Orthorhombic Sc4SnBi from first principles

Sc4SnBi was built from Sc2Sb (P4/nmm) by replacing Sb by Sn, then replacing 50% of the Sn by Bi in an ordered pattern.

Structure relaxed by r2SCAN in the program VASP. Also run on that structure: GAM (VASP). Relaxed separately: PBEsol (VASP) and the machine-learned potential MACE-MPA-0.

Computing times, on virtual CPUs of a shared AMD EPYC server
Method | k-points | One run
r2SCAN (VASP) | 6×6×6 | not given
r2SCAN (GPAW) | 6×6×6 | 3 h on 8 CPUs
PBEsol (VASP) | 6×6×6 | not given
GAM (VASP) | 6×6×6 | not given
MACE-MPA-0 | n/a | under 1 s on 1 CPU
One run is the wall time to compute the 12-atom cell from scratch, at fixed geometry with those k-points, plus any analysis of its bands, orbitals and charges, which differs between methods.

GAM is a nonseparable gradient functional of the Minnesota family, made for molecules, including those with transition metals. The density of states is a broadened average over interpolated bands, and can be 20% or more from the value at the Fermi level itself.

Method | Formation energy (eV/atom) | Volume per atom (Å³) | Bulk modulus (GPa) | Density of states within 0.4 eV of E_F (states/eV per atom)
r2SCAN | −0.678 | 24.19 | n/a | 0.76
PBEsol | −0.630 | 23.39 | n/a | 0.87
MACE-MPA-0 | −0.551 | 24.34 | 54 | n/a
GAM | n/a | n/a | n/a | 0.92

It has no band gap in r2SCAN, and the states at the Fermi level are mainly Sc d.

At 0 K, MACE-MPA-0 finds no imaginary vibration in a supercell of 48 atoms. Its r2SCAN energy of mixing from Sc2Sn and Sc2Bi in the P4/nmm structure is −12 meV/atom.

data_Sc4SnBi
_symmetry_space_group_name_H-M 'Imma'
_symmetry_Int_Tables_number 74
_cell_length_a 6.056
_cell_length_b 6.06
_cell_length_c 15.819
_cell_angle_alpha 90
_cell_angle_beta 90
_cell_angle_gamma 90
loop_
_atom_site_label
_atom_site_fract_x
_atom_site_fract_y
_atom_site_fract_z
Sc1 0.25 0.0032 0.75
Sc2 0 0.25 0.5828
Sc3 0 0.25 0.0792
Bi1 0 0.25 0.3921
Sn1 0 0.75 0.1097